Relaxed structures: Sb4SeTe5

In Sb4SeTe5, a fraction x of the Sb atoms was replaced by Bi. Every composition used one cell of 10 atoms with 4 of these sites, and the atoms and the lattice relaxed.

Sb4SeTe5 (P2/m), relaxed in r2SCAN+D3(BJ) (VASP):
{"group": "P2/m", "cell": {"a": 7.327, "b": 4.234, "c": 10.544, "beta": 103.2}, "sites": [["Sb", "2m", 0.3903, 0, 0.1887], ["Sb", "2n", 0.0987, 0.5, 0.8224], ["Se", "1a", 0, 0, 0], ["Te", "1e", 0.5, 0.5, 0], ["Te", "2m", 0.2161, 0, 0.6568], ["Te", "2n", 0.2834, 0.5, 0.3581]]}

Sb4SeTe5 (P2/m), relaxed in LDA (GPAW):
{"group": "P2/m", "cell": {"a": 7.251, "b": 4.191, "c": 10.051, "beta": 103.68}, "sites": [["Sb", "2m", 0.3908, 0, 0.1943], ["Sb", "2n", 0.0971, 0.5, 0.8163], ["Se", "1a", 0, 0, 0], ["Te", "1e", 0.5, 0.5, 0], ["Te", "2m", 0.2121, 0, 0.6431], ["Te", "2n", 0.2872, 0.5, 0.3722]]}

Sb4SeTe5 (P2/m), relaxed in r2SCAN+D4 (VASP):
{"group": "P2/m", "cell": {"a": 7.338, "b": 4.24, "c": 10.612, "beta": 103.13}, "sites": [["Sb", "2m", 0.39, 0, 0.1877], ["Sb", "2n", 0.0991, 0.5, 0.8232], ["Se", "1a", 0, 0, 0], ["Te", "1e", 0.5, 0.5, 0], ["Te", "2m", 0.2169, 0, 0.6589], ["Te", "2n", 0.2827, 0.5, 0.3559]]}

Sb4SeTe5 (P2/m), relaxed in HSE06+D3 (VASP):
{"group": "P2/m", "cell": {"a": 7.295, "b": 4.211, "c": 10.477, "beta": 103.29}, "sites": [["Sb", "2m", 0.3909, 0, 0.1893], ["Sb", "2n", 0.0982, 0.5, 0.8218], ["Se", "1a", 0, 0, 0], ["Te", "1e", 0.5, 0.5, 0], ["Te", "2m", 0.2157, 0, 0.6567], ["Te", "2n", 0.2842, 0.5, 0.3584]]}

Sb4SeTe5 (P2/m), relaxed in vdW-DF-C09 (SIESTA):
{"group": "P2/m", "cell": {"a": 7.353, "b": 4.259, "c": 10.221, "beta": 103.65}, "sites": [["Sb", "2m", 0.3912, 0, 0.1957], ["Sb", "2n", 0.0963, 0.5, 0.8149], ["Se", "1a", 0, 0, 0], ["Te", "1e", 0.5, 0.5, 0], ["Te", "2m", 0.2106, 0, 0.6407], ["Te", "2n", 0.2882, 0.5, 0.3748]]}

BiSb3SeTe5 (Pm), relaxed in rev-vdW-DF2 (VASP):
{"group": "Pm", "cell": {"a": 7.436, "b": 4.298, "c": 10.405, "beta": 103.64}, "sites": [["Bi", "1a", 0.6129, 0, 0.8087], ["Sb", "1a", 0.3923, 0, 0.1972], ["Sb", "1b", 0.0961, 0.5, 0.8153], ["Sb", "1b", 0.9012, 0.5, 0.1798], ["Se", "1a", 0.0019, 0, 0.0012], ["Te", "1a", 0.2068, 0, 0.6466], ["Te", "1a", 0.7872, 0, 0.3501], ["Te", "1b", 0.2844, 0.5, 0.3682], ["Te", "1b", 0.4972, 0.5, 0.0041], ["Te", "1b", 0.7199, 0.5, 0.6289]]}

BiSb3SeTe5 (Pm), relaxed in HSE06+D3 (VASP):
{"group": "Pm", "cell": {"a": 7.353, "b": 4.242, "c": 10.516, "beta": 103.43}, "sites": [["Bi", "1a", 0.6152, 0, 0.8147], ["Sb", "1a", 0.3946, 0, 0.1967], ["Sb", "1b", 0.0947, 0.5, 0.8157], ["Sb", "1b", 0.8981, 0.5, 0.174], ["Se", "1a", 0.9994, 0, 0.0007], ["Te", "1a", 0.2083, 0, 0.6547], ["Te", "1a", 0.7853, 0, 0.3413], ["Te", "1b", 0.2834, 0.5, 0.3596], ["Te", "1b", 0.498, 0.5, 0.0048], ["Te", "1b", 0.723, 0.5, 0.6378]]}

Bi2Sb2SeTe5 (P2/m), relaxed in r2SCAN+D3(BJ) (VASP):
{"group": "P2/m", "cell": {"a": 7.431, "b": 4.293, "c": 10.607, "beta": 103.54}, "sites": [["Bi", "2m", 0.3874, 0, 0.1918], ["Sb", "2n", 0.0988, 0.5, 0.8209], ["Se", "1a", 0, 0, 0], ["Te", "1e", 0.5, 0.5, 0], ["Te", "2m", 0.2082, 0, 0.6573], ["Te", "2n", 0.2753, 0.5, 0.3626]]}

Bi2Sb2SeTe5 (P2/m), relaxed in rev-vdW-DF2 (VASP):
{"group": "P2/m", "cell": {"a": 7.485, "b": 4.324, "c": 10.446, "beta": 103.79}, "sites": [["Bi", "2m", 0.3885, 0, 0.1956], ["Sb", "2n", 0.0976, 0.5, 0.8177], ["Se", "1a", 0, 0, 0], ["Te", "1e", 0.5, 0.5, 0], ["Te", "2m", 0.2063, 0, 0.6492], ["Te", "2n", 0.2783, 0.5, 0.3714]]}

Bi2Sb2SeTe5 (P2/m), relaxed in LDA (GPAW):
{"group": "P2/m", "cell": {"a": 7.349, "b": 4.247, "c": 10.11, "beta": 103.96}, "sites": [["Bi", "2m", 0.3887, 0, 0.1978], ["Sb", "2n", 0.097, 0.5, 0.8159], ["Se", "1a", 0, 0, 0], ["Te", "1e", 0.5, 0.5, 0], ["Te", "2m", 0.2045, 0, 0.6445], ["Te", "2n", 0.2795, 0.5, 0.3775]]}

Bi2Sb2SeTe5 (P2/m), relaxed in r2SCAN+D4 (VASP):
{"group": "P2/m", "cell": {"a": 7.444, "b": 4.298, "c": 10.678, "beta": 103.5}, "sites": [["Bi", "2m", 0.3864, 0, 0.1901], ["Sb", "2n", 0.0992, 0.5, 0.8215], ["Se", "1a", 0, 0, 0], ["Te", "1e", 0.5, 0.5, 0], ["Te", "2m", 0.2092, 0, 0.6593], ["Te", "2n", 0.2746, 0.5, 0.3601]]}

Bi2Sb2SeTe5 (P2/m), relaxed in HSE06+D3 (VASP):
{"group": "P2/m", "cell": {"a": 7.408, "b": 4.273, "c": 10.546, "beta": 103.66}, "sites": [["Bi", "2m", 0.3873, 0, 0.1919], ["Sb", "2n", 0.0983, 0.5, 0.8201], ["Se", "1a", 0, 0, 0], ["Te", "1e", 0.5, 0.5, 0], ["Te", "2m", 0.2076, 0, 0.6573], ["Te", "2n", 0.2751, 0.5, 0.3627]]}

Bi2Sb2SeTe5 (P2/m), relaxed in vdW-DF-C09 (SIESTA):
{"group": "P2/m", "cell": {"a": 7.45, "b": 4.307, "c": 10.28, "beta": 103.98}, "sites": [["Bi", "2m", 0.3893, 0, 0.1988], ["Sb", "2n", 0.0963, 0.5, 0.8151], ["Se", "1a", 0, 0, 0], ["Te", "1e", 0.5, 0.5, 0], ["Te", "2m", 0.2038, 0, 0.6427], ["Te", "2n", 0.2812, 0.5, 0.3793]]}

Bi3SbSeTe5 (Pm), relaxed in r2SCAN+D3(BJ) (VASP):
{"group": "Pm", "cell": {"a": 7.476, "b": 4.321, "c": 10.652, "beta": 103.42}, "sites": [["Bi", "1a", 0.386, 0, 0.1881], ["Bi", "1a", 0.6079, 0, 0.8046], ["Bi", "1b", 0.0999, 0.5, 0.8233], ["Sb", "1b", 0.9036, 0.5, 0.1854], ["Se", "1a", 0.0016, 0, 0.0047], ["Te", "1a", 0.2136, 0, 0.6534], ["Te", "1a", 0.7906, 0, 0.3443], ["Te", "1b", 0.2759, 0.5, 0.3592], ["Te", "1b", 0.5042, 0.5, 0.0011], ["Te", "1b", 0.7168, 0.5, 0.6359]]}

Bi3SbSeTe5 (Pm), relaxed in rev-vdW-DF2 (VASP):
{"group": "Pm", "cell": {"a": 7.527, "b": 4.349, "c": 10.487, "beta": 103.72}, "sites": [["Bi", "1a", 0.3879, 0, 0.1928], ["Bi", "1a", 0.608, 0, 0.8019], ["Bi", "1b", 0.0981, 0.5, 0.8191], ["Sb", "1b", 0.9041, 0.5, 0.1875], ["Se", "1a", 0, 0, 0.0044], ["Te", "1a", 0.2113, 0, 0.6454], ["Te", "1a", 0.7926, 0, 0.3524], ["Te", "1b", 0.2791, 0.5, 0.3681], ["Te", "1b", 0.5044, 0.5, 0.0011], ["Te", "1b", 0.7145, 0.5, 0.6273]]}

Bi4SeTe5 (P2/m), relaxed in r2SCAN+D3(BJ) (VASP):
{"group": "P2/m", "cell": {"a": 7.522, "b": 4.347, "c": 10.69, "beta": 103.39}, "sites": [["Bi", "2m", 0.3909, 0, 0.1921], ["Bi", "2n", 0.0979, 0.5, 0.8177], ["Se", "1a", 0, 0, 0], ["Te", "1e", 0.5, 0.5, 0], ["Te", "2m", 0.215, 0, 0.6524], ["Te", "2n", 0.2839, 0.5, 0.3607]]}

Bi4SeTe5 (P2/m), relaxed in rev-vdW-DF2 (VASP):
{"group": "P2/m", "cell": {"a": 7.572, "b": 4.375, "c": 10.523, "beta": 103.7}, "sites": [["Bi", "2m", 0.3915, 0, 0.1954], ["Bi", "2n", 0.0966, 0.5, 0.8143], ["Se", "1a", 0, 0, 0], ["Te", "1e", 0.5, 0.5, 0], ["Te", "2m", 0.2124, 0, 0.6441], ["Te", "2n", 0.2865, 0.5, 0.3693]]}

Bi4SeTe5 (P2/m), relaxed in LDA (GPAW):
{"group": "P2/m", "cell": {"a": 7.442, "b": 4.301, "c": 10.172, "beta": 103.91}, "sites": [["Bi", "2m", 0.3915, 0, 0.1975], ["Bi", "2n", 0.0961, 0.5, 0.812], ["Se", "1a", 0, 0, 0], ["Te", "1e", 0.5, 0.5, 0], ["Te", "2m", 0.2109, 0, 0.6383], ["Te", "2n", 0.2883, 0.5, 0.3755]]}

Bi4SeTe5 (P2/m), relaxed in r2SCAN+D4 (VASP):
{"group": "P2/m", "cell": {"a": 7.532, "b": 4.352, "c": 10.76, "beta": 103.32}, "sites": [["Bi", "2m", 0.3904, 0, 0.1907], ["Bi", "2n", 0.0983, 0.5, 0.819], ["Se", "1a", 0, 0, 0], ["Te", "1e", 0.5, 0.5, 0], ["Te", "2m", 0.2159, 0, 0.6547], ["Te", "2n", 0.283, 0.5, 0.3584]]}

Bi4SeTe5 (P2/m), relaxed in HSE06+D3 (VASP):
{"group": "P2/m", "cell": {"a": 7.501, "b": 4.334, "c": 10.619, "beta": 103.47}, "sites": [["Bi", "2m", 0.3914, 0, 0.1925], ["Bi", "2n", 0.0976, 0.5, 0.817], ["Se", "1a", 0, 0, 0], ["Te", "1e", 0.5, 0.5, 0], ["Te", "2m", 0.2148, 0, 0.652], ["Te", "2n", 0.2846, 0.5, 0.361]]}
